Relaxed structures: Ca4HfN4

Biaxial strain was applied to Ca4HfN4 in the (100) plane. Positive strain is tensile. Indices refer to the conventional cell of the ordered crystal (P-1). The atoms and the rest of the lattice relaxed, so that the only stress is the imposed one.

Ca4HfN4 (P-1), relaxed in r2SCAN (VASP):
{"group": "P-1", "cell": {"a": 6.105, "b": 6.109, "c": 9.268, "alpha": 81.23, "beta": 70.78, "gamma": 68.44}, "sites": [["Ca", "2i", 0.0555, 0.7542, 0.4029], ["Ca", "2i", 0.2436, 0.7551, 0.9921], ["Ca", "2i", 0.3833, 0.2678, 0.8079], ["Ca", "2i", 0.4755, 0.7364, 0.574], ["Hf", "2i", 0.157, 0.2811, 0.2371], ["N", "2i", 0.1466, 0.1536, 0.0488], ["N", "2i", 0.1801, 0.5142, 0.6226], ["N", "2i", 0.3003, 0.0163, 0.3841], ["N", "2i", 0.3757, 0.4873, 0.1981]]}

Ca4HfN4 (P-1), relaxed in PBEsol (Quantum ESPRESSO):
{"group": "P-1", "cell": {"a": 6.061, "b": 6.067, "c": 9.201, "alpha": 81.33, "beta": 70.79, "gamma": 68.44}, "sites": [["Ca", "2i", 0.0554, 0.7541, 0.4031], ["Ca", "2i", 0.2441, 0.7554, 0.9924], ["Ca", "2i", 0.3824, 0.2683, 0.8065], ["Ca", "2i", 0.4746, 0.7367, 0.5745], ["Hf", "2i", 0.1569, 0.2809, 0.2359], ["N", "2i", 0.1465, 0.1538, 0.0452], ["N", "2i", 0.1821, 0.5134, 0.6211], ["N", "2i", 0.3006, 0.0151, 0.3848], ["N", "2i", 0.3767, 0.4889, 0.1982]]}

Ca4HfN4 (P-1), -2% biaxial strain in the (100) plane, relaxed in r2SCAN (VASP):
{"group": "P-1", "cell": {"a": 5.987, "b": 6.152, "c": 9.082, "alpha": 72.02, "beta": 81.22, "gamma": 68.95}, "sites": [["Ca", "2i", 0.2416, 0.9476, 0.5991], ["Ca", "2i", 0.2502, 0.7598, 0.0125], ["Ca", "2i", 0.256, 0.3958, 0.8083], ["Ca", "2i", 0.2664, 0.5201, 0.4267], ["Hf", "2i", 0.2832, 0.1533, 0.2361], ["N", "2i", 0.0175, 0.2955, 0.3876], ["N", "2i", 0.1463, 0.154, 0.0448], ["N", "2i", 0.487, 0.8191, 0.3732], ["N", "2i", 0.4895, 0.3723, 0.198]]}

Ca4HfN4 (P-1), -2% biaxial strain in the (100) plane, relaxed in PBEsol (Quantum ESPRESSO):
{"group": "P-1", "cell": {"a": 5.945, "b": 6.107, "c": 9.016, "alpha": 72.05, "beta": 81.32, "gamma": 68.96}, "sites": [["Ca", "2i", 0.2416, 0.9477, 0.5988], ["Ca", "2i", 0.2493, 0.7586, 0.0121], ["Ca", "2i", 0.2572, 0.3942, 0.8065], ["Ca", "2i", 0.2659, 0.5211, 0.4259], ["Hf", "2i", 0.2835, 0.1527, 0.2349], ["N", "2i", 0.0164, 0.2959, 0.3879], ["N", "2i", 0.1477, 0.1531, 0.0409], ["N", "2i", 0.4876, 0.8171, 0.375], ["N", "2i", 0.4914, 0.3731, 0.1982]]}

Ca4HfN4 (P-1), -1% biaxial strain in the (100) plane, relaxed in r2SCAN (VASP):
{"group": "P-1", "cell": {"a": 6.048, "b": 6.127, "c": 9.175, "alpha": 71.37, "beta": 81.22, "gamma": 68.72}, "sites": [["Ca", "2i", 0.2438, 0.946, 0.5981], ["Ca", "2i", 0.2474, 0.758, 0.01], ["Ca", "2i", 0.2621, 0.3893, 0.8079], ["Ca", "2i", 0.2649, 0.5224, 0.4263], ["Hf", "2i", 0.2821, 0.1552, 0.2366], ["N", "2i", 0.0169, 0.298, 0.3858], ["N", "2i", 0.1501, 0.1501, 0.0468], ["N", "2i", 0.4866, 0.8196, 0.3754], ["N", "2i", 0.4883, 0.3742, 0.1981]]}

Ca4HfN4 (P-1), -1% biaxial strain in the (100) plane, relaxed in PBEsol (Quantum ESPRESSO):
{"group": "P-1", "cell": {"a": 6.006, "b": 6.082, "c": 9.108, "alpha": 71.39, "beta": 81.32, "gamma": 68.72}, "sites": [["Ca", "2i", 0.2439, 0.9461, 0.5978], ["Ca", "2i", 0.2468, 0.7572, 0.0096], ["Ca", "2i", 0.2629, 0.3881, 0.8063], ["Ca", "2i", 0.2645, 0.5234, 0.4256], ["Hf", "2i", 0.2821, 0.1549, 0.2354], ["N", "2i", 0.0157, 0.2983, 0.3863], ["N", "2i", 0.1509, 0.1497, 0.043], ["N", "2i", 0.4872, 0.8177, 0.3771], ["N", "2i", 0.49, 0.3752, 0.1983]]}

Ca4HfN4 (P-1), +1% biaxial strain in the (100) plane, relaxed in r2SCAN (VASP):
{"group": "P-1", "cell": {"a": 6.086, "b": 6.17, "c": 9.282, "alpha": 84.82, "beta": 71.64, "gamma": 68.14}, "sites": [["Ca", "2i", 0.0478, 0.7374, 0.4259], ["Ca", "2i", 0.1864, 0.2729, 0.1919], ["Ca", "2i", 0.2385, 0.7573, 0.0063], ["Ca", "2i", 0.4604, 0.7524, 0.5963], ["Hf", "2i", 0.396, 0.2802, 0.7625], ["N", "2i", 0.1943, 0.1567, 0.9493], ["N", "2i", 0.1988, 0.4849, 0.6209], ["N", "2i", 0.315, 0.984, 0.3825], ["N", "2i", 0.4255, 0.5134, 0.198]]}

Ca4HfN4 (P-1), +1% biaxial strain in the (100) plane, relaxed in PBEsol (Quantum ESPRESSO):
{"group": "P-1", "cell": {"a": 6.042, "b": 6.127, "c": 9.216, "alpha": 84.72, "beta": 71.64, "gamma": 68.13}, "sites": [["Ca", "2i", 0.0473, 0.7377, 0.4255], ["Ca", "2i", 0.1846, 0.273, 0.1932], ["Ca", "2i", 0.2391, 0.7574, 0.006], ["Ca", "2i", 0.4606, 0.7523, 0.596], ["Hf", "2i", 0.395, 0.2799, 0.7636], ["N", "2i", 0.1911, 0.1565, 0.9527], ["N", "2i", 0.1983, 0.4857, 0.6196], ["N", "2i", 0.314, 0.9853, 0.3833], ["N", "2i", 0.4242, 0.5119, 0.1982]]}

Ca4HfN4 (P-1), +2% biaxial strain in the (100) plane, relaxed in r2SCAN (VASP):
{"group": "P-1", "cell": {"a": 6.07, "b": 6.231, "c": 9.302, "alpha": 84.76, "beta": 72.47, "gamma": 67.81}, "sites": [["Ca", "2i", 0.0461, 0.7382, 0.426], ["Ca", "2i", 0.1824, 0.2774, 0.1915], ["Ca", "2i", 0.2408, 0.7592, 0.0051], ["Ca", "2i", 0.4623, 0.7508, 0.5954], ["Hf", "2i", 0.3977, 0.2795, 0.7621], ["N", "2i", 0.1934, 0.1596, 0.9474], ["N", "2i", 0.2, 0.4838, 0.6194], ["N", "2i", 0.3145, 0.9842, 0.3811], ["N", "2i", 0.4252, 0.514, 0.1979]]}

Ca4HfN4 (P-1), +2% biaxial strain in the (100) plane, relaxed in PBEsol (Quantum ESPRESSO):
{"group": "P-1", "cell": {"a": 6.027, "b": 6.188, "c": 9.234, "alpha": 84.64, "beta": 72.48, "gamma": 67.79}, "sites": [["Ca", "2i", 0.0454, 0.7385, 0.4257], ["Ca", "2i", 0.1809, 0.2774, 0.1926], ["Ca", "2i", 0.2411, 0.7591, 0.0047], ["Ca", "2i", 0.4625, 0.7506, 0.5952], ["Hf", "2i", 0.397, 0.279, 0.7632], ["N", "2i", 0.1906, 0.1591, 0.9508], ["N", "2i", 0.1993, 0.4848, 0.6181], ["N", "2i", 0.3135, 0.9855, 0.382], ["N", "2i", 0.4238, 0.5126, 0.198]]}

Ca4HfN4 (P-1), +2% biaxial strain in the (100) plane, other dimensions held, relaxed in r2SCAN (VASP):
{"group": "P-1", "cell": {"a": 6.131, "b": 6.231, "c": 9.391, "alpha": 84.83, "beta": 71.56, "gamma": 68.09}, "sites": [["Ca", "2i", 0.0487, 0.737, 0.4272], ["Ca", "2i", 0.1874, 0.2735, 0.1918], ["Ca", "2i", 0.238, 0.7581, 0.0063], ["Ca", "2i", 0.4629, 0.7511, 0.5949], ["Hf", "2i", 0.3957, 0.2805, 0.7624], ["N", "2i", 0.1954, 0.1577, 0.9487], ["N", "2i", 0.1989, 0.4832, 0.6215], ["N", "2i", 0.3164, 0.9828, 0.382], ["N", "2i", 0.4268, 0.5138, 0.1985]]}

Ca4HfN4 (P-1), +2% biaxial strain in the (100) plane, other dimensions held, relaxed in PBEsol (Quantum ESPRESSO):
{"group": "P-1", "cell": {"a": 6.087, "b": 6.188, "c": 9.324, "alpha": 84.74, "beta": 71.55, "gamma": 68.09}, "sites": [["Ca", "2i", 0.0481, 0.7372, 0.4269], ["Ca", "2i", 0.1858, 0.2735, 0.193], ["Ca", "2i", 0.2383, 0.7582, 0.006], ["Ca", "2i", 0.4631, 0.751, 0.5947], ["Hf", "2i", 0.3947, 0.2803, 0.7634], ["N", "2i", 0.1924, 0.1574, 0.9521], ["N", "2i", 0.1981, 0.484, 0.6202], ["N", "2i", 0.3154, 0.9841, 0.3828], ["N", "2i", 0.4256, 0.5122, 0.1987]]}
